Relaxed structures: ZnSnGePAs

Biaxial strain was applied to ZnSnGePAs in the (001) plane. Positive strain is tensile. Indices refer to the conventional cell of the ordered crystal (P1). The atoms and the rest of the lattice relaxed, so that the only stress is the imposed one.

ZnSnGePAs (P1), relaxed in LDA (CP2K):
5
Lattice="-3.9083 -0.0043 0.0069 0.1189 -4.6971 -0.0081 0.0451 2.3356 5.6924" pbc="T T T"
As -0.938 -3.369 1.822
Sn -2.896 -1.636 1.758
P -2.907 -0.812 4.165
Ge -0.937 0.633 4.181
Zn 0.123 -2.357 5.679

ZnSnGePAs (P1), -2% biaxial strain in the (001) plane, relaxed in r2SCAN (our DFT code):
5
Lattice="-3.8715 -0.0047 0.005 0.1173 -4.7121 -0.0006 0.0472 2.3337 5.8409" pbc="T T T"
Sn -2.863 -1.632 1.814
As -0.926 -3.396 1.899
P -2.878 -0.833 4.264
Ge -0.93 0.633 4.271
Zn 0.118 -2.367 5.836

ZnSnGePAs (P1), -2% biaxial strain in the (001) plane, relaxed in PBEsol (our DFT code):
5
Lattice="-3.8663 -0.0007 0.0026 0.122 -4.6506 0.0056 0.0484 2.2955 5.8032" pbc="T T T"
Sn -2.85 -1.597 1.784
As -0.929 -3.372 1.889
P -2.859 -0.834 4.243
Ge -0.924 0.62 4.264
Zn 0.113 -2.327 5.802

ZnSnGePAs (P1), -2% biaxial strain in the (001) plane, relaxed in LDA (CP2K):
5
Lattice="-3.8296 -0.0038 0.0106 0.117 -4.6035 -0.0032 0.0378 2.2829 5.758" pbc="T T T"
Sn -2.838 -1.587 1.792
As -0.928 -3.325 1.856
P -2.845 -0.815 4.211
Ge -0.927 0.632 4.22
Zn 0.115 -2.315 5.752

ZnSnGePAs (P1), -1% biaxial strain in the (001) plane, relaxed in r2SCAN (our DFT code):
5
Lattice="-3.911 -0.0048 0.0044 0.1185 -4.7602 -0.0033 0.049 2.3613 5.8109" pbc="T T T"
Sn -2.893 -1.657 1.801
As -0.932 -3.418 1.882
P -2.91 -0.832 4.244
Ge -0.936 0.635 4.252
Zn 0.121 -2.387 5.803

ZnSnGePAs (P1), -1% biaxial strain in the (001) plane, relaxed in PBEsol (our DFT code):
5
Lattice="-3.9058 -0.0007 0.0016 0.1232 -4.6981 0.0029 0.0506 2.3229 5.7657" pbc="T T T"
Sn -2.88 -1.623 1.767
As -0.936 -3.394 1.869
P -2.891 -0.83 4.217
Ge -0.931 0.621 4.241
Zn 0.118 -2.349 5.761

ZnSnGePAs (P1), -1% biaxial strain in the (001) plane, relaxed in LDA (CP2K):
5
Lattice="-3.8686 -0.0039 0.0089 0.1182 -4.6505 -0.0054 0.0412 2.3093 5.7243" pbc="T T T"
As -0.933 -3.347 1.839
Sn -2.867 -1.611 1.775
P -2.875 -0.813 4.187
Ge -0.932 0.633 4.2
Zn 0.119 -2.336 5.715

ZnSnGePAs (P1), +1% biaxial strain in the (001) plane, relaxed in r2SCAN (our DFT code):
5
Lattice="-3.99 -0.0049 0.0015 0.1209 -4.8564 -0.0082 0.0544 2.4148 5.755" pbc="T T T"
Sn -2.957 -1.709 1.773
As -0.947 -3.467 1.852
P -2.972 -0.831 4.203
Ge -0.945 0.638 4.218
Zn 0.131 -2.427 5.742

ZnSnGePAs (P1), +1% biaxial strain in the (001) plane, relaxed in PBEsol (our DFT code):
5
Lattice="-3.9847 -0.0007 -0.0015 0.1257 -4.793 -0.0024 0.0562 2.3764 5.698" pbc="T T T"
Sn -2.94 -1.676 1.732
As -0.947 -3.439 1.833
P -2.955 -0.825 4.17
Ge -0.943 0.622 4.202
Zn 0.127 -2.39 5.686

ZnSnGePAs (P1), +1% biaxial strain in the (001) plane, relaxed in LDA (CP2K):
5
Lattice="-3.9468 -0.0039 0.0049 0.1206 -4.7445 -0.0106 0.0484 2.3619 5.6617" pbc="T T T"
Sn -2.925 -1.66 1.743
As -0.943 -3.392 1.805
P -2.938 -0.81 4.143
Ge -0.943 0.634 4.162
Zn 0.129 -2.378 5.646

ZnSnGePAs (P1), +2% biaxial strain in the (001) plane, relaxed in r2SCAN (our DFT code):
5
Lattice="-4.0295 -0.0049 -0.0002 0.1221 -4.9044 -0.0108 0.0574 2.4416 5.7277" pbc="T T T"
As -0.954 -3.492 1.837
Sn -2.988 -1.735 1.758
P -3.004 -0.832 4.182
Ge -0.949 0.64 4.201
Zn 0.137 -2.446 5.713

ZnSnGePAs (P1), +2% biaxial strain in the (001) plane, relaxed in PBEsol (our DFT code):
5
Lattice="-4.0241 -0.0007 -0.0035 0.1269 -4.8405 -0.0051 0.0596 2.4032 5.6653" pbc="T T T"
Sn -2.97 -1.702 1.714
As -0.954 -3.461 1.816
P -2.985 -0.823 4.146
Ge -0.947 0.622 4.183
Zn 0.131 -2.41 5.65

ZnSnGePAs (P1), +2% biaxial strain in the (001) plane, relaxed in LDA (CP2K):
5
Lattice="-3.9859 -0.004 0.0028 0.1218 -4.7914 -0.0131 0.052 2.3881 5.6318" pbc="T T T"
Sn -2.955 -1.685 1.726
As -0.949 -3.415 1.788
P -2.969 -0.81 4.121
Ge -0.947 0.634 4.145
Zn 0.134 -2.398 5.613

ZnSnGePAs (P1), +2% biaxial strain in the (001) plane, other dimensions held, relaxed in r2SCAN (our DFT code):
5
Lattice="-4.0295 -0.0049 0.0027 0.1221 -4.9044 -0.0063 0.0533 2.4362 5.7819" pbc="T T T"
Sn -2.993 -1.735 1.787
As -0.956 -3.497 1.863
P -3.007 -0.839 4.222
Ge -0.949 0.639 4.234
Zn 0.134 -2.449 5.772

ZnSnGePAs (P1), +2% biaxial strain in the (001) plane, other dimensions held, relaxed in PBEsol (our DFT code):
5
Lattice="-4.0241 -0.0007 0.0001 0.1269 -4.8405 0.0003 0.0544 2.3967 5.7311" pbc="T T T"
As -0.956 -3.469 1.847
Sn -2.977 -1.702 1.751
P -2.99 -0.832 4.195
Ge -0.949 0.622 4.222
Zn 0.131 -2.414 5.722

ZnSnGePAs (P1), +2% biaxial strain in the (001) plane, other dimensions held, relaxed in LDA (CP2K):
5
Lattice="-3.9859 -0.004 0.0068 0.1218 -4.7914 -0.0082 0.0463 2.3822 5.6933" pbc="T T T"
As -0.953 -3.422 1.818
Sn -2.962 -1.686 1.76
P -2.974 -0.818 4.167
Ge -0.948 0.635 4.182
Zn 0.133 -2.401 5.681
